Computed properties of GaAl4N5 (I4/m)

The starting structure is that of AlN (Fm-3m), with 1/5 of the Al replaced by Ga in one ordered arrangement.

Method
The geometry is from HSE06 (VASP, 520 eV cutoff) under symmetry constraints. Values from r2SCAN (VASP) and the machine-learned potential PET-MAD-S 1.6 follow a separate relaxation.

Computing times, on virtual CPUs of a shared Intel Xeon server
Method | k-points | One run
HSE06 (VASP) | 4×4×4 | 9.4 min on 12 CPUs
r2SCAN (VASP) | 7×7×7 | 4.8 min on 1 CPU
mBJ (VASP) | 7×7×7 | 2.9 min on 1 CPU
mTASK (VASP) | 7×7×7 | 3.3 min on 1 CPU
DD-r2SCANH (VASP) | 4×4×4 | 6.3 min on 12 CPUs
HSE06+BSE (VASP) | 6×6×6 | 16 min on 16 CPUs
PET-MAD-S 1.6 | n/a | under 1 s on 1 CPU
One run is the wall time to compute the 10-atom cell from scratch, at fixed geometry with those k-points, plus any analysis of its bands, orbitals and charges, which differs between methods. One run of DD-r2SCANH (VASP) leaves out the run for its permittivity. Semilocal runs correct the energies, forces and stresses of HSE06 (VASP) for a coarse k-mesh, and a single run's time leaves them out. The time of a method with +BSE in its name includes its semilocal bands and screening, but not the run whose gap it borrows.

The HSE06 k-mesh is coarse, which can put its gap about 0.05 eV off.

Structure
The crystal is tetragonal (I4/m). Its primitive cell in extended XYZ format, in Å:
10
Lattice="-3.2193 -2.034 3.2193 3.2193 -2.034 -3.2193 3.2193 2.034 3.2193" pbc="T T T"
N 0 0 0
N 1.967 -2.034 0.668
N 3.887 0 1.252
N -0.668 -2.034 1.967
N 1.252 0 2.552
Al 1.937 0 0.653
Al 0.653 0 4.501
Al 2.567 -2.034 -1.282
Al 1.282 -2.034 2.567
Ga 0 -2.034 0

Al has 6 N at 2.00 to 2.04 Å; Ga has 6 N at 2.03 to 2.08 Å.

Properties
Property | HSE06 | r2SCAN | PET-MAD-S 1.6
Band gap (eV) | 4.86 | 4.09 | n/a
Formation energy (eV/atom) | −1.127 | −1.242 | −1.227
Volume per atom (Å³) | 8.43 | 8.46 | 8.48
Bulk modulus (GPa) | n/a | n/a | 253
Harmonic-mean electron mass (m_e) | n/a | 0.471 | n/a
Harmonic-mean hole mass (m_e) | 0.57 | 0.59 | n/a

In HSE06 the gap is indirect; the valence edge is mainly N p; the conduction edge is mainly Ga s and Al s. Local-orbital WC in the program SIESTA disagrees on the harmonic-mean hole mass, giving 0.79 m_e. Excitons were added by the Bethe-Salpeter equation (HSE06+BSE, in VASP), on PBEsol bands moved rigidly to the gap of HSE06. The equation's k-mesh and limited bands can put its refractive index 5% off, or 10% near the absorption edge. HSE06's gap is often 1 to 3 eV too narrow in a wide-gap crystal, and about 1 eV in a thin film, which puts the excitons too low by as much, and an index up to 15% too high. In HSE06+BSE, the mean refractive index at 589 nm is 2.41.

Stability
At 0 K, PBEsol in the program VASP finds no imaginary vibration at the zone centre.